Relaxed structures: Rb2AsOF5

One point defect at a time was put into Rb2AsOF5: O vacancy; Rb vacancy. The perfect cell has 36 atoms. Its lattice was held, and the atoms relaxed.

Rb2AsOF5 (I4mm), relaxed in r2SCAN:
{"group": "I4mm", "cell": {"a": 5.904, "c": 8.992}, "sites": [["As", "2a", 0, 0, 0.2379], ["F", "2a", 0, 0, 0.4406], ["F", "8c", 0.2145, 0.2145, 0.2615], ["O", "2a", 0, 0, 0.0537], ["Rb", "4b", 0, 0.5, 0.0006]]}

Rb2AsOF5 (I4mm), relaxed in r2SCAN+D3(BJ)-ATM:
{"group": "I4mm", "cell": {"a": 5.864, "c": 8.925}, "sites": [["As", "2a", 0, 0, 0.2377], ["F", "2a", 0, 0, 0.4418], ["F", "8c", 0.2159, 0.2159, 0.2613], ["O", "2a", 0, 0, 0.0522], ["Rb", "4b", 0, 0.5, 0.0011]]}

A neutral O vacancy in Rb2AsOF5 (I4mm), 36-atom cell, relaxed in r2SCAN:
{"group": "I4mm", "cell": {"a": 8.35, "c": 17.983}, "sites": [["As", "2a", 0, 0, 0.3774], ["As", "2a", 0, 0, 0.8933], ["As", "4b", 0, 0.5, 0.1279], ["F", "2a", 0, 0, 0.2768], ["F", "2a", 0, 0, 0.7923], ["F", "4b", 0, 0.5, 0.0266], ["F", "8d", 0, 0.2142, 0.3667], ["F", "8d", 0, 0.2288, 0.8792], ["F", "8d", 0, 0.2851, 0.6162], ["F", "8d", 0, 0.2854, 0.1153], ["O", "2a", 0, 0, 0.4698], ["O", "4b", 0, 0.5, 0.2199], ["Rb", "8c", 0.2418, 0.2418, 0.4962], ["Rb", "8c", 0.2437, 0.2437, 0.7539]]}

A neutral O vacancy in Rb2AsOF5 (I4mm), 36-atom cell, relaxed in PBEsol:
{"group": "I4mm", "cell": {"a": 8.36, "c": 18.082}, "sites": [["As", "2a", 0, 0, 0.3771], ["As", "2a", 0, 0, 0.8933], ["As", "4b", 0, 0.5, 0.1275], ["F", "2a", 0, 0, 0.2764], ["F", "2a", 0, 0, 0.7918], ["F", "4b", 0, 0.5, 0.026], ["F", "8d", 0, 0.2153, 0.3664], ["F", "8d", 0, 0.23, 0.8802], ["F", "8d", 0, 0.2838, 0.6157], ["F", "8d", 0, 0.2843, 0.1147], ["O", "2a", 0, 0, 0.4696], ["O", "4b", 0, 0.5, 0.2196], ["Rb", "8c", 0.2407, 0.2407, 0.4966], ["Rb", "8c", 0.2436, 0.2436, 0.7549]]}

A neutral O vacancy in Rb2AsOF5 (I4mm), 36-atom cell, relaxed in r2SCAN+D3(BJ)-ATM:
{"group": "I4mm", "cell": {"a": 8.292, "c": 17.849}, "sites": [["As", "2a", 0, 0, 0.3774], ["As", "2a", 0, 0, 0.8933], ["As", "4b", 0, 0.5, 0.1282], ["F", "2a", 0, 0, 0.2761], ["F", "2a", 0, 0, 0.7916], ["F", "4b", 0, 0.5, 0.0262], ["F", "8d", 0, 0.2156, 0.3667], ["F", "8d", 0, 0.2302, 0.879], ["F", "8d", 0, 0.2836, 0.6165], ["F", "8d", 0, 0.2838, 0.1156], ["O", "2a", 0, 0, 0.4705], ["O", "4b", 0, 0.5, 0.2208], ["Rb", "8c", 0.2423, 0.2423, 0.4961], ["Rb", "8c", 0.2437, 0.2437, 0.7534]]}

A neutral Rb vacancy in Rb2AsOF5 (I4mm), 36-atom cell, spin-polarized, relaxed in r2SCAN:
{"group": "Fmm2", "cell": {"a": 11.809, "b": 11.809, "c": 17.983}, "sites": [["As", "8c", 0, 0.2412, 0.6267], ["As", "8d", 0.2437, 0, 0.8819], ["F", "8c", 0, 0.2468, 0.526], ["F", "8d", 0.2401, 0, 0.7823], ["F", "16e", 0.1061, 0.1346, 0.6146], ["F", "16e", 0.1069, 0.1537, 0.12], ["F", "16e", 0.1357, 0.1071, 0.8736], ["F", "16e", 0.1518, 0.1083, 0.3724], ["O", "8c", 0, 0.2324, 0.7205], ["O", "8d", 0.245, 0, 0.9753], ["Rb", "4a", 0, 0, 0.0074], ["Rb", "4a", 0, 0, 0.4881], ["Rb", "4a", 0, 0, 0.75], ["Rb", "8b", 0.25, 0.25, 0.2515], ["Rb", "8b", 0.25, 0.25, 0.4975]]}

A neutral Rb vacancy in Rb2AsOF5 (I4mm), 36-atom cell, spin-polarized, relaxed in PBEsol:
{"group": "Fmm2", "cell": {"a": 11.823, "b": 11.823, "c": 18.082}, "sites": [["As", "8c", 0, 0.24, 0.6263], ["As", "8d", 0.243, 0, 0.8821], ["F", "8c", 0, 0.2477, 0.5254], ["F", "8d", 0.2398, 0, 0.7825], ["F", "16e", 0.1068, 0.1332, 0.6128], ["F", "16e", 0.1076, 0.1539, 0.1201], ["F", "16e", 0.1348, 0.1076, 0.874], ["F", "16e", 0.1517, 0.1087, 0.3732], ["O", "8c", 0, 0.2294, 0.7198], ["O", "8d", 0.2441, 0, 0.9758], ["Rb", "4a", 0, 0, 0.0094], ["Rb", "4a", 0, 0, 0.4881], ["Rb", "4a", 0, 0, 0.7502], ["Rb", "8b", 0.25, 0.25, 0.2516], ["Rb", "8b", 0.25, 0.25, 0.4982]]}

A neutral Rb vacancy in Rb2AsOF5 (I4mm), 36-atom cell, spin-polarized, relaxed in r2SCAN+D3(BJ)-ATM:
{"group": "Fmm2", "cell": {"a": 11.727, "b": 11.727, "c": 17.849}, "sites": [["As", "8c", 0, 0.2428, 0.6273], ["As", "8d", 0.2451, 0, 0.8814], ["F", "8c", 0, 0.2474, 0.526], ["F", "8d", 0.2415, 0, 0.7811], ["F", "16e", 0.1068, 0.1352, 0.6156], ["F", "16e", 0.1076, 0.1516, 0.1203], ["F", "16e", 0.1361, 0.1078, 0.8731], ["F", "16e", 0.1498, 0.1089, 0.3719], ["O", "8c", 0, 0.2344, 0.7219], ["O", "8d", 0.246, 0, 0.9755], ["Rb", "4a", 0, 0, 0.0061], ["Rb", "4a", 0, 0, 0.489], ["Rb", "4a", 0, 0, 0.7497], ["Rb", "8b", 0.25, 0.25, 0.2512], ["Rb", "8b", 0.25, 0.25, 0.4973]]}
